Trigonal BaRh2S6 from first principles

BaRh2S6 was derived from SrRh2O6 (P-31m) by replacing O by S, then replacing Sr by Ba.

Method
The geometry is from r2SCAN (our DFT code, 500 eV cutoff) under symmetry constraints. Values from the hybrid HSE06 (our DFT code), PBEsol (our DFT code) and the machine-learned potential PET-OMAD-S follow a separate relaxation.

Computing times, on virtual CPUs of a shared AMD EPYC server
Method | k-points | One run
r2SCAN (our DFT code) | 6×6×7 | 48 s on 1 CPU
r2SCAN (VASP) | 6×6×7 | not given
PBEsol (our DFT code) | 6×6×7 | 29 s on 1 CPU
r2SCAN-L (VASP) | 6×6×7 | not given
r2SCAN+SOC (our DFT code) | 6×6×7 | 72 s on 1 CPU
HSE06 (our DFT code) | 6×6×7 | 36 s on 6 CPUs
PET-OMAD-S | n/a | under 1 s on 1 CPU
One run is the wall time to compute the 9-atom cell from scratch, at fixed geometry with those k-points, plus any analysis of its bands, orbitals and charges, which differs between methods.

A machine-learned potential finds that this structure, once disturbed, distorts and gains at least 120 meV per atom. The formation energy's elemental references include the S8 molecule. HSE06 tends to make a metal's bands too wide and its moments too large, so a GGA is often nearer to measurement. The density of states is a broadened average over interpolated bands, and can be 20% or more from the value at the Fermi level itself.

Structure
data_BaRh2S6
_symmetry_space_group_name_H-M 'P-31m'
_symmetry_Int_Tables_number 162
_cell_length_a 6.845
_cell_length_b 6.845
_cell_length_c 4.654
_cell_angle_alpha 90
_cell_angle_beta 90
_cell_angle_gamma 120
loop_
_atom_site_label
_atom_site_fract_x
_atom_site_fract_y
_atom_site_fract_z
S1 0 0.4264 0.2139
Ba1 0 0 0
Rh1 0.3333 0.6667 0.5

Stability
At 0 K, PBEsol finds it unstable, with imaginary vibration at the zone centre (down to 80i cm⁻¹).

Properties
Property | Method and value
Formation energy (eV/atom) | r2SCAN gives −0.607, HSE06 gives −0.566, PBEsol gives −0.578, PET-OMAD-S gives −0.569
Volume per atom (Å³) | r2SCAN gives 20.98, HSE06 gives 20.66, PBEsol gives 20.28, PET-OMAD-S gives 20.64
Density of states at E_F (states/eV per atom) | r2SCAN gives 0.47, HSE06 gives 0.31, PBEsol gives 0.49
Highest phonon at Γ (cm⁻¹) | PBEsol gives 294, PET-OMAD-S gives 337

It has no band gap in r2SCAN, and the states at the Fermi level are mainly Rh d and S p. It has none in HSE06 either.